Relaxed structures: NbP

In NbP, every P atom was replaced by N or As. Each began in the structure of NbP, and the atoms and the lattice relaxed within its symmetry.

NbP (I41md), relaxed in RPBE (VASP):
{"group": "I4_1md", "cell": {"a": 3.368, "c": 11.518}, "sites": [["Nb", "4a", 0, 0, 0.5], ["P", "4a", 0, 0, 0.9173]]}

NbAs (I41md), relaxed in RPBE (VASP):
{"group": "I4_1md", "cell": {"a": 3.5, "c": 11.846}, "sites": [["As", "4a", 0, 0, 0.9178], ["Nb", "4a", 0, 0, 0.4996]]}
